Relaxed structures from a DFT study of F on Sb's site in GaSb (F-43m)

They can include metastable forms and reference structures, such as a clean host or a free molecule. Learned potentials proposed many of the starting structures, and made any amorphous part.

A periodic cell (FGa27Sb26, charge -4), relaxed in HSE06:
54
Lattice="9.157 0 -9.157 0 9.157 -9.157 9.157 9.157 0" pbc="T T T"
Ga 15.317 15.341 -18.268
Ga 10.823 10.462 -16.89
Sb 13.738 13.831 -16.77
Sb 16.837 16.907 -16.784
F 9.476 10.781 -15.607
Ga 9.187 6.189 -15.249
Ga 15.249 12.256 -15.248
Ga 6.23 9.297 -15.137
Ga 12.167 15.254 -15.146
Sb 10.46 13.526 -14.064
Sb 7.717 11.007 -13.76
Sb 10.716 7.747 -13.733
Sb 13.728 10.694 -13.747
Sb 16.817 13.783 -13.724
Sb 13.769 16.849 -13.734
Ga 9.078 9.291 -12.273
Ga 12.143 12.359 -12.339
Ga 9.228 15.113 -12.349
Ga 9.188 3.102 -12.154
Ga 6.109 6.146 -12.176
Ga 12.209 6.186 -12.211
Ga 15.303 9.246 -12.2
Ga 3.074 9.149 -12.149
Ga 6.011 12.046 -12.078
Sb 10.661 16.676 -10.772
Sb 7.656 7.696 -10.67
Sb 13.767 7.707 -10.666
Sb 10.704 10.755 -10.718
Sb 13.776 13.691 -10.688
Sb 7.589 13.762 -10.707
Sb 10.699 4.683 -10.639
Sb 16.847 10.696 -10.63
Sb 4.398 10.731 -10.462
Ga 3.119 6.121 -9.183
Ga 0.189 9.176 -9.18
Ga 9.161 12.264 -9.171
Ga 9.08 6.111 -9.072
Ga 6.078 9.155 -9.126
Ga 12.238 9.267 -9.134
Ga 6.275 3.205 -9.05
Ga 11.972 3.115 -8.881
Sb 4.693 7.528 -7.562
Sb 10.726 7.673 -7.629
Sb 7.64 10.719 -7.619
Sb 13.82 10.758 -7.602
Sb 10.711 13.777 -7.619
Sb 7.993 4.383 -7.372
Ga 3.102 9.184 -6.237
Ga 3.107 3.107 -6.066
Ga 6.279 5.962 -6.132
Ga 9.183 9.176 -6.085
Sb 7.65 7.637 -4.554
Sb 4.638 4.608 -4.494
Sb 10.715 10.719 -4.544

A periodic cell (FGa27Sb26, charge -3, net moment 1 μB), relaxed in HSE06:
54
Lattice="9.157 0 -9.157 0 9.157 -9.157 9.157 9.157 0" pbc="T T T"
Ga 12.038 12.203 -18.106
Ga 10.802 10.436 -16.867
Sb 13.722 13.795 -16.77
Sb 16.835 16.896 -16.79
F 9.447 10.749 -15.566
Ga 9.182 6.187 -15.244
Ga 6.197 9.277 -15.194
Ga 15.251 12.248 -15.242
Ga 12.159 15.234 -15.163
Sb 10.446 13.523 -14.03
Sb 7.698 10.925 -13.751
Sb 10.72 7.738 -13.732
Sb 13.733 10.703 -13.723
Sb 16.818 13.775 -13.725
Sb 13.769 16.824 -13.746
Ga 12.152 12.371 -12.327
Ga 9.236 15.146 -12.337
Ga 9.183 3.093 -12.157
Ga 6.12 6.14 -12.186
Ga 12.197 6.193 -12.184
Ga 3.08 9.146 -12.177
Ga 15.302 9.236 -12.197
Ga 9.137 9.28 -12.246
Ga 6.042 12.187 -12.108
Sb 10.671 16.708 -10.756
Sb 7.671 7.674 -10.677
Sb 13.755 7.712 -10.655
Sb 10.719 10.773 -10.702
Sb 13.776 13.71 -10.685
Sb 7.617 13.798 -10.675
Sb 10.7 4.647 -10.627
Sb 16.828 10.703 -10.634
Sb 4.479 10.716 -10.545
Ga 3.115 6.133 -9.181
Ga 0.158 9.195 -9.186
Ga 9.164 12.264 -9.155
Ga 6.263 3.212 -9.059
Ga 9.103 6.093 -9.067
Ga 15.286 6.189 -9.098
Ga 6.109 9.154 -9.136
Ga 12.23 9.262 -9.125
Sb 4.678 7.562 -7.576
Sb 10.723 7.659 -7.623
Sb 7.643 10.716 -7.612
Sb 13.804 10.773 -7.616
Sb 10.711 13.789 -7.617
Sb 7.958 4.383 -7.361
Ga 3.112 9.205 -6.202
Ga 3.09 3.106 -6.068
Ga 6.265 5.998 -6.139
Ga 9.181 9.168 -6.086
Sb 7.648 7.639 -4.551
Sb 4.607 4.644 -4.524
Sb 10.707 10.713 -4.548

A periodic cell (FGa27Sb26, charge +2), relaxed in DD-RSH-CAM:
54
Lattice="9.157 0 -9.157 0 9.157 -9.157 9.157 9.157 0" pbc="T T T"
F 10.687 9.742 -16.799
Sb 13.802 13.818 -16.712
Sb 16.827 16.785 -16.696
Sb 13.621 10.628 -13.853
Sb 10.589 7.626 -13.774
Sb 7.61 10.686 -13.717
Sb 16.752 13.669 -13.699
Sb 10.763 13.814 -13.672
Sb 13.763 16.816 -13.709
Ga 12.223 6.183 -12.252
Ga 9.161 9.181 -12.191
Ga 15.268 9.188 -12.208
Ga 12.221 12.151 -12.225
Ga 15.266 15.248 -12.206
Sb 10.614 4.661 -10.749
Sb 7.609 7.66 -10.705
Sb 13.738 7.669 -10.685
Sb 4.588 10.684 -10.701
Sb 10.682 10.693 -10.678
Sb 13.776 13.666 -10.719
Sb 7.645 13.769 -10.669
Sb 16.912 10.635 -10.565
Sb 10.773 16.776 -10.648
Ga 9.16 6.189 -9.159
Ga 15.305 6.18 -9.168
Ga 6.121 9.182 -9.155
Ga 12.213 9.177 -9.159
Ga 9.15 12.21 -9.163
Ga 15.283 12.151 -9.161
Ga 12.241 15.146 -9.189
Ga 0.174 9.054 -8.99
Sb 7.574 4.655 -7.705
Sb 4.546 7.621 -7.726
Sb 10.685 7.675 -7.631
Sb 7.634 10.693 -7.633
Sb 13.731 10.693 -7.629
Sb 10.682 13.711 -7.634
Ga 2.887 9.05 -6.275
Ga 6.088 0.023 -6.109
Ga 3.057 3.054 -6.101
Ga 6.069 6.176 -6.094
Ga 12.215 6.191 -6.102
Ga 9.155 9.176 -6.105
Ga 6.088 12.153 -6.097
Ga 9.128 15.149 -6.076
Ga 8.886 3.418 -5.825
Sb 4.561 4.615 -4.597
Sb 7.632 7.666 -4.578
Sb 10.685 10.693 -4.586
Ga 6.098 3.129 -3.051
Ga 12.201 9.177 -3.071
Ga 9.147 6.172 -3.015
Ga 9.156 12.156 -3.036
Ga 3.329 3.422 -0.272

A periodic cell (FGa27Sb26, charge +1, net moment 1 μB), relaxed in DD-RSH-CAM:
54
Lattice="9.157 0 -9.157 0 9.157 -9.157 9.157 9.157 0" pbc="T T T"
F 10.678 9.723 -16.812
Sb 13.761 13.791 -16.756
Sb 16.811 16.779 -16.719
Sb 10.613 7.627 -13.764
Sb 13.631 10.646 -13.842
Sb 7.657 10.715 -13.762
Sb 16.761 13.677 -13.706
Sb 10.715 13.791 -13.713
Sb 13.757 16.817 -13.714
Ga 12.23 6.163 -12.234
Ga 9.148 9.182 -12.21
Ga 15.269 9.204 -12.206
Ga 12.207 12.187 -12.239
Ga 15.265 15.251 -12.209
Sb 10.658 4.637 -10.706
Sb 7.612 7.66 -10.703
Sb 13.739 7.675 -10.686
Sb 4.552 10.712 -10.66
Sb 10.683 10.694 -10.692
Sb 13.769 13.677 -10.712
Sb 7.636 13.756 -10.679
Sb 10.75 16.775 -10.662
Sb 16.902 10.652 -10.571
Ga 12.253 3.197 -9.196
Ga 9.15 6.165 -9.166
Ga 15.284 6.156 -9.179
Ga 6.106 9.182 -9.167
Ga 12.208 9.181 -9.155
Ga 9.151 12.207 -9.166
Ga 12.236 15.173 -9.184
Ga 6.138 3.028 -9.148
Ga 0.158 9.068 -9.002
Sb 7.615 4.632 -7.659
Sb 4.555 7.624 -7.704
Sb 10.686 7.661 -7.632
Sb 7.626 10.694 -7.634
Sb 13.743 10.694 -7.629
Sb 10.683 13.713 -7.633
Ga 2.896 9.077 -6.265
Ga 6.106 0.024 -6.095
Ga 3.061 3.051 -6.099
Ga 9.129 3.189 -6.069
Ga 6.085 6.159 -6.087
Ga 12.22 6.164 -6.095
Ga 9.163 9.181 -6.109
Ga 6.078 12.183 -6.109
Ga 9.133 15.173 -6.081
Sb 4.571 4.604 -4.588
Sb 7.631 7.673 -4.579
Sb 10.687 10.694 -4.574
Ga 3.059 0.021 -3.052
Ga 6.101 3.096 -3.055
Ga 0.012 3.03 -3.022
Ga 9.136 6.153 -3.034

A periodic cell (FGa27Sb26), relaxed in DD-RSH-CAM:
54
Lattice="9.157 0 -9.157 0 9.157 -9.157 9.157 9.157 0" pbc="T T T"
F 10.674 9.468 -16.805
Sb 13.681 13.8 -16.787
Sb 16.768 16.739 -16.717
Ga 15.194 12.229 -15.287
Ga 6.175 9.241 -15.225
Sb 13.609 10.648 -13.865
Sb 7.817 10.853 -13.923
Sb 10.691 13.805 -13.79
Sb 10.611 7.586 -13.72
Sb 16.748 13.672 -13.695
Sb 13.793 16.91 -13.68
Ga 9.125 9.247 -12.279
Ga 12.188 12.231 -12.279
Ga 6.108 6.12 -12.211
Ga 12.249 6.136 -12.191
Ga 15.272 9.237 -12.203
Ga 9.19 3.077 -12.139
Ga 3.092 9.241 -12.14
Sb 13.739 7.704 -10.682
Sb 7.573 7.762 -10.745
Sb 10.686 10.713 -10.716
Sb 7.627 13.743 -10.691
Sb 13.781 13.673 -10.726
Sb 10.753 16.738 -10.706
Sb 10.68 4.656 -10.626
Sb 16.93 10.656 -10.545
Sb 4.388 10.854 -10.492
Ga 9.101 6.245 -9.215
Ga 6.037 9.248 -9.193
Ga 9.149 12.205 -9.168
Ga 12.243 15.165 -9.194
Ga 6.178 3.074 -9.129
Ga 12.203 9.214 -9.146
Ga 0.152 8.976 -9.007
Ga 11.782 3.09 -8.731
Sb 4.596 7.586 -7.708
Sb 7.688 4.654 -7.638
Sb 10.686 7.677 -7.631
Sb 7.602 10.711 -7.631
Sb 13.771 10.713 -7.63
Sb 10.685 13.711 -7.632
Ga 9.569 3.095 -6.515
Ga 2.907 8.984 -6.254
Ga 3.064 3.05 -6.095
Ga 6.122 6.135 -6.068
Ga 12.268 6.234 -6.052
Ga 9.172 9.214 -6.114
Ga 9.125 15.165 -6.072
Sb 4.583 4.591 -4.575
Sb 7.633 7.703 -4.58
Sb 10.688 10.712 -4.545
Ga 6.1 3.047 -3.052
Ga 9.122 6.128 -3.074
Ga 6.088 6.127 -0.038

A periodic cell (FGa27Sb26, charge -1, net moment 1 μB), relaxed in DD-RSH-CAM:
54
Lattice="9.157 0 -9.157 0 9.157 -9.157 9.157 9.157 0" pbc="T T T"
Ga 9.611 9.553 -18.164
Ga 15.284 15.285 -18.24
Sb 13.502 13.627 -16.979
Sb 16.958 16.947 -16.891
F 10.818 9.526 -16.204
Ga 15.122 12.261 -15.377
Ga 6.214 9.2 -15.32
Ga 18.28 15.293 -15.302
Sb 7.79 10.764 -13.872
Sb 13.659 10.685 -13.81
Sb 16.703 13.742 -13.841
Sb 10.685 13.819 -13.754
Sb 13.784 16.851 -13.824
Sb 10.678 7.454 -13.596
Ga 9.171 9.179 -12.257
Ga 12.179 12.229 -12.255
Ga 18.246 12.28 -12.261
Ga 15.246 15.287 -12.274
Ga 3.127 9.194 -12.24
Ga 15.248 9.223 -12.214
Ga 6.132 12.184 -12.176
Sb 7.556 7.728 -10.754
Sb 13.771 7.655 -10.656
Sb 10.687 10.696 -10.698
Sb 16.853 10.694 -10.666
Sb 13.743 13.738 -10.741
Sb 7.635 13.767 -10.667
Sb 10.746 16.878 -10.669
Sb 10.629 4.541 -10.624
Sb 4.389 10.798 -10.549
Ga 6.13 3.076 -9.204
Ga 9.096 6.2 -9.24
Ga 6.028 9.227 -9.194
Ga 12.211 9.177 -9.152
Ga 9.156 12.212 -9.159
Ga 12.214 15.245 -9.2
Ga 11.415 2.69 -8.804
Sb 7.666 4.606 -7.671
Sb 4.619 7.575 -7.658
Sb 13.765 10.715 -7.651
Sb 10.662 7.65 -7.65
Sb 7.59 10.708 -7.642
Sb 10.688 13.748 -7.64
Ga 9.456 3.092 -6.375
Ga 12.257 6.119 -6.156
Ga 6.151 6.095 -6.068
Ga 9.16 9.203 -6.124
Ga 12.211 12.211 -6.115
Ga 3.054 8.895 -5.997
Sb 4.61 4.545 -4.566
Sb 7.636 7.684 -4.572
Sb 10.674 10.719 -4.57
Ga 9.156 6.187 -3.003
Ga 3.128 6.003 -2.923

A periodic cell (FGa27Sb26, charge -2), relaxed in DD-RSH-CAM:
54
Lattice="9.157 0 -9.157 0 9.157 -9.157 9.157 9.157 0" pbc="T T T"
Ga 15.195 15.259 -18.227
Ga 11.193 10.291 -17.297
Sb 13.48 13.53 -17.091
Sb 16.861 16.905 -16.897
F 10.035 11.178 -15.897
Ga 15.221 12.402 -15.411
Ga 9.19 6.213 -15.317
Sb 10.774 7.755 -13.848
Sb 13.838 10.766 -13.797
Sb 16.847 13.781 -13.821
Sb 13.772 16.805 -13.83
Sb 10.755 13.825 -13.745
Sb 7.468 10.758 -13.588
Ga 6.171 6.15 -12.292
Ga 9.204 9.215 -12.287
Ga 12.25 12.219 -12.254
Ga 9.282 3.253 -12.186
Ga 12.105 6.12 -12.178
Ga 3.163 9.179 -12.211
Ga 5.86 12.177 -11.967
Sb 16.823 10.767 -10.812
Sb 10.7 16.768 -10.782
Sb 7.721 7.647 -10.746
Sb 13.756 7.643 -10.723
Sb 10.704 10.73 -10.707
Sb 7.576 13.762 -10.67
Sb 13.779 13.785 -10.745
Sb 10.961 4.403 -10.468
Sb 4.262 10.731 -10.339
Ga 9.299 6.08 -9.279
Ga 6.126 9.164 -9.259
Ga 3.089 6.144 -9.194
Ga 12.232 9.169 -9.193
Ga 9.152 12.241 -9.171
Ga 15.282 12.213 -9.219
Sb 7.672 4.611 -7.724
Sb 7.607 10.717 -7.66
Sb 13.742 10.727 -7.662
Sb 10.707 13.78 -7.661
Sb 4.724 7.563 -7.65
Sb 10.694 7.663 -7.649
Ga 12.32 6.072 -6.256
Ga 6.161 0.052 -6.157
Ga 3.255 9.254 -6.242
Ga 3.06 3.085 -6.103
Ga 6.171 6.04 -6.088
Ga 9.192 9.236 -6.13
Ga 8.934 3.288 -5.857
Sb 7.665 7.662 -4.617
Sb 4.562 4.605 -4.529
Sb 10.715 10.721 -4.545
Ga 9.141 6.093 -3.073
Ga 6.119 9.185 -3.092
Ga 0.099 0.14 -0.176

A periodic cell (FGa27Sb26, charge -4), relaxed in DD-RSH-CAM:
54
Lattice="9.157 0 -9.157 0 9.157 -9.157 9.157 9.157 0" pbc="T T T"
Ga 15.325 15.35 -18.268
Ga 10.792 10.479 -16.857
Sb 13.746 13.838 -16.771
Sb 16.845 16.918 -16.787
F 9.468 10.772 -15.597
Ga 9.188 6.193 -15.25
Ga 15.25 12.255 -15.249
Ga 6.234 9.305 -15.139
Ga 12.169 15.253 -15.145
Sb 10.451 13.494 -14.102
Sb 7.719 11.023 -13.762
Sb 10.717 7.758 -13.739
Sb 13.729 10.69 -13.748
Sb 16.818 13.784 -13.725
Sb 13.773 16.856 -13.731
Ga 9.228 15.09 -12.37
Ga 9.08 9.3 -12.276
Ga 12.139 12.359 -12.346
Ga 9.188 3.1 -12.154
Ga 6.109 6.145 -12.176
Ga 12.208 6.196 -12.217
Ga 15.302 9.245 -12.198
Ga 3.072 9.152 -12.145
Ga 5.997 12.038 -12.064
Sb 10.658 16.661 -10.785
Sb 7.65 7.705 -10.676
Sb 13.764 7.708 -10.662
Sb 10.705 10.758 -10.717
Sb 13.777 13.688 -10.688
Sb 7.586 13.76 -10.71
Sb 10.698 4.692 -10.647
Sb 16.849 10.693 -10.629
Sb 4.371 10.734 -10.437
Ga 3.118 6.122 -9.182
Ga 0.195 9.172 -9.193
Ga 9.16 12.265 -9.17
Ga 9.076 6.113 -9.075
Ga 6.073 9.16 -9.124
Ga 12.238 9.27 -9.132
Ga 6.281 3.206 -9.046
Ga 11.949 3.142 -8.86
Sb 4.707 7.514 -7.559
Sb 10.728 7.67 -7.632
Sb 7.641 10.718 -7.618
Sb 13.819 10.762 -7.602
Sb 10.709 13.779 -7.617
Sb 8.031 4.353 -7.364
Ga 3.115 9.18 -6.24
Ga 3.105 3.11 -6.065
Ga 6.297 5.94 -6.132
Ga 9.186 9.174 -6.088
Sb 7.652 7.636 -4.557
Sb 4.64 4.607 -4.49
Sb 10.714 10.719 -4.545

A periodic cell (FGa27Sb26, charge -3, net moment 1 μB), relaxed in DD-RSH-CAM:
54
Lattice="9.157 0 -9.157 0 9.157 -9.157 9.157 9.157 0" pbc="T T T"
Ga 15.291 15.349 -18.25
Ga 12.028 12.214 -18.096
Ga 10.784 10.438 -16.848
Sb 13.725 13.795 -16.768
Sb 16.836 16.906 -16.785
F 9.445 10.735 -15.561
Ga 9.183 6.191 -15.246
Ga 6.206 9.291 -15.182
Ga 15.256 12.247 -15.245
Ga 12.151 15.223 -15.156
Sb 10.429 13.487 -14.06
Sb 7.711 10.965 -13.765
Sb 13.768 16.827 -13.752
Sb 10.715 7.747 -13.733
Sb 13.734 10.71 -13.719
Sb 16.821 13.776 -13.728
Ga 9.241 15.126 -12.352
Ga 9.126 9.294 -12.257
Ga 12.143 12.376 -12.329
Ga 9.184 3.091 -12.161
Ga 6.123 6.146 -12.188
Ga 12.192 6.196 -12.188
Ga 3.084 9.15 -12.176
Ga 15.301 9.236 -12.195
Ga 6.038 12.182 -12.105
Sb 10.668 16.701 -10.77
Sb 7.676 7.679 -10.675
Sb 13.758 7.706 -10.657
Sb 10.715 10.77 -10.701
Sb 13.775 13.716 -10.685
Sb 7.613 13.799 -10.676
Sb 10.699 4.647 -10.629
Sb 16.824 10.71 -10.632
Sb 4.465 10.724 -10.532
Ga 3.113 6.141 -9.179
Ga 0.15 9.191 -9.199
Ga 9.162 12.266 -9.155
Ga 6.264 3.219 -9.051
Ga 9.096 6.085 -9.062
Ga 6.108 9.159 -9.141
Ga 12.231 9.259 -9.127
Sb 4.691 7.557 -7.573
Sb 10.722 7.656 -7.623
Sb 7.646 10.714 -7.616
Sb 13.804 10.77 -7.612
Sb 10.711 13.791 -7.618
Sb 7.987 4.35 -7.346
Ga 3.126 9.202 -6.193
Ga 3.091 3.108 -6.068
Ga 6.279 5.979 -6.144
Ga 9.182 9.168 -6.085
Sb 7.648 7.636 -4.551
Sb 4.607 4.646 -4.518
Sb 10.712 10.713 -4.549

A periodic cell (FGa27Sb26, charge -1, atomic moments summing to 0.5 μB), relaxed in r2SCAN+rVV10:
54
Lattice="9.157 0 -9.157 0 9.157 -9.157 9.157 9.157 0" pbc="T T T"
Ga 9.565 9.521 -18.207
Ga 15.276 15.28 -18.24
Sb 13.526 13.64 -16.96
Sb 16.938 16.933 -16.891
F 10.833 9.537 -16.202
Ga 15.136 12.261 -15.368
Ga 6.209 9.192 -15.322
Ga 18.279 15.295 -15.305
Sb 13.679 10.686 -13.8
Sb 7.76 10.754 -13.846
Sb 16.716 13.744 -13.834
Sb 13.786 16.853 -13.812
Sb 10.712 13.822 -13.741
Sb 10.673 7.477 -13.612
Ga 18.253 12.277 -12.261
Ga 15.255 15.286 -12.269
Ga 3.123 9.191 -12.239
Ga 9.171 9.179 -12.248
Ga 15.251 9.199 -12.22
Ga 6.115 12.183 -12.169
Ga 12.195 12.22 -12.245
Sb 13.766 7.647 -10.66
Sb 7.569 7.72 -10.742
Sb 10.687 10.701 -10.695
Sb 16.835 10.697 -10.689
Sb 13.745 13.745 -10.732
Sb 7.628 13.766 -10.669
Sb 10.739 16.867 -10.683
Sb 10.639 4.55 -10.641
Sb 4.395 10.79 -10.558
Ga 9.116 6.192 -9.237
Ga 6.032 9.222 -9.198
Ga 12.215 9.178 -9.155
Ga 9.152 12.216 -9.16
Ga 15.285 12.225 -9.207
Ga 12.21 15.253 -9.198
Ga 11.455 2.71 -8.833
Sb 7.656 4.614 -7.684
Sb 4.619 7.578 -7.659
Sb 10.67 7.651 -7.647
Sb 7.589 10.709 -7.646
Sb 13.767 10.714 -7.65
Sb 10.685 13.751 -7.642
Ga 9.377 3.137 -6.293
Ga 12.271 6.125 -6.154
Ga 6.143 6.091 -6.077
Ga 9.159 9.202 -6.128
Ga 12.211 12.214 -6.118
Ga 3.08 8.899 -5.985
Sb 4.606 4.549 -4.567
Sb 7.643 7.671 -4.58
Sb 10.675 10.717 -4.574
Ga 9.157 6.169 -3.01
Ga 3.113 6.019 -2.946
